Relaxed structures: MnS2

Sheets with different numbers of (0001) layers were taken from layered MnS2, stacked as in the bulk. Each sheet stands free in vacuum, and its atoms and in-plane lattice relaxed.

A sheet of MnS2 (R-3m), 1 layer, spin-polarized, relaxed in rev-vdW-DF2 (VASP):
3
Lattice="3.2624 0 0 -1.6312 2.8253 0 0 0 15.6512" pbc="T T F"
S 1.631 0.942 6.472
Mn 0 0 7.823
S 0 1.884 9.174

A sheet of MnS2 (R-3m), 2 layers, spin-polarized, relaxed in rev-vdW-DF2 (VASP):
6
Lattice="3.2639 0 0 -1.632 2.8266 0 0 0 21.2878" pbc="T T F"
S 1.632 0.942 6.404
Mn 0 0 7.757
S 0 1.884 9.105
S 0 0 12.183
Mn 0 1.884 13.531
S 1.632 0.942 14.884

A sheet of MnS2 (R-3m), 3 layers, spin-polarized, relaxed in rev-vdW-DF2 (VASP):
9
Lattice="3.2725 0 0 -1.6362 2.834 0 0 0 26.652" pbc="T T F"
S 1.636 0.945 6.323
Mn 0 0 7.673
S 0 1.889 9.017
S 0 0 12.085
Mn 0 1.889 13.435
S 1.636 0.945 14.774
S 0 0 17.667
Mn 0 1.889 19.003
S 1.636 0.945 20.356
